Relaxed structures: Pd2Al3

A uniaxial stress strained Pd2Al3 along [1-100]. Positive strain is tensile. The atoms and the rest of the lattice relaxed, so that the only stress is the imposed one.

Pd2Al3 (P-3m1), -2% uniaxial strain along [1-100], relaxed in r2SCAN (VASP):
{"group": "C2/m", "cell": {"a": 7.16, "b": 4.249, "c": 5.178, "beta": 90.19}, "sites": [["Al", "2a", 0, 0, 0], ["Al", "4i", 0.169, 0.5, 0.6453], ["Pd", "4i", 0.1668, 0.5, 0.1579]]}

Pd2Al3 (P-3m1), -2% uniaxial strain along [1-100], relaxed in PBEsol (VASP):
{"group": "C2/m", "cell": {"a": 7.143, "b": 4.24, "c": 5.166, "beta": 90.18}, "sites": [["Al", "2a", 0, 0, 0], ["Al", "4i", 0.1691, 0.5, 0.6449], ["Pd", "4i", 0.1667, 0.5, 0.1565]]}

Pd2Al3 (P-3m1), -1% uniaxial strain along [1-100], relaxed in r2SCAN (VASP):
{"group": "C2/m", "cell": {"a": 7.233, "b": 4.233, "c": 5.167, "beta": 90.09}, "sites": [["Al", "2a", 0, 0, 0], ["Al", "4i", 0.1678, 0.5, 0.6456], ["Pd", "4i", 0.1667, 0.5, 0.1575]]}

Pd2Al3 (P-3m1), -1% uniaxial strain along [1-100], relaxed in PBEsol (VASP):
{"group": "C2/m", "cell": {"a": 7.216, "b": 4.225, "c": 5.155, "beta": 90.09}, "sites": [["Al", "2a", 0, 0, 0], ["Al", "4i", 0.1679, 0.5, 0.6451], ["Pd", "4i", 0.1667, 0.5, 0.156]]}

Pd2Al3 (P-3m1), +1% uniaxial strain along [1-100], relaxed in r2SCAN (VASP):
{"group": "C2/m", "cell": {"a": 7.379, "b": 4.202, "c": 5.15, "beta": 90.08}, "sites": [["Al", "2a", 0, 0, 0], ["Al", "4i", 0.1656, 0.5, 0.3541], ["Pd", "4i", 0.1665, 0.5, 0.8433]]}

Pd2Al3 (P-3m1), +1% uniaxial strain along [1-100], relaxed in PBEsol (VASP):
{"group": "C2/m", "cell": {"a": 7.362, "b": 4.191, "c": 5.138, "beta": 90.07}, "sites": [["Al", "2a", 0, 0, 0], ["Al", "4i", 0.1655, 0.5, 0.3546], ["Pd", "4i", 0.1666, 0.5, 0.8448]]}

Pd2Al3 (P-3m1), +2% uniaxial strain along [1-100], relaxed in r2SCAN (VASP):
{"group": "C2/m", "cell": {"a": 7.452, "b": 4.185, "c": 5.143, "beta": 90.13}, "sites": [["Al", "2a", 0, 0, 0], ["Al", "4i", 0.1645, 0.5, 0.354], ["Pd", "4i", 0.1664, 0.5, 0.8435]]}

Pd2Al3 (P-3m1), +2% uniaxial strain along [1-100], relaxed in PBEsol (VASP):
{"group": "C2/m", "cell": {"a": 7.435, "b": 4.174, "c": 5.132, "beta": 90.13}, "sites": [["Al", "2a", 0, 0, 0], ["Al", "4i", 0.1644, 0.5, 0.3545], ["Pd", "4i", 0.1665, 0.5, 0.845]]}

Pd2Al3 (P-3m1), +2% uniaxial strain along [1-100], other dimensions held, relaxed in r2SCAN (VASP):
{"group": "C2/m", "cell": {"a": 7.452, "b": 4.218, "c": 5.158, "beta": 90.0}, "sites": [["Al", "2a", 0, 0, 0], ["Al", "4i", 0.1651, 0.5, 0.3538], ["Pd", "4i", 0.1665, 0.5, 0.8438]]}

Pd2Al3 (P-3m1), +2% uniaxial strain along [1-100], other dimensions held, relaxed in PBEsol (VASP):
{"group": "C2/m", "cell": {"a": 7.435, "b": 4.208, "c": 5.146, "beta": 90.0}, "sites": [["Al", "2a", 0, 0, 0], ["Al", "4i", 0.165, 0.5, 0.3543], ["Pd", "4i", 0.1666, 0.5, 0.8453]]}
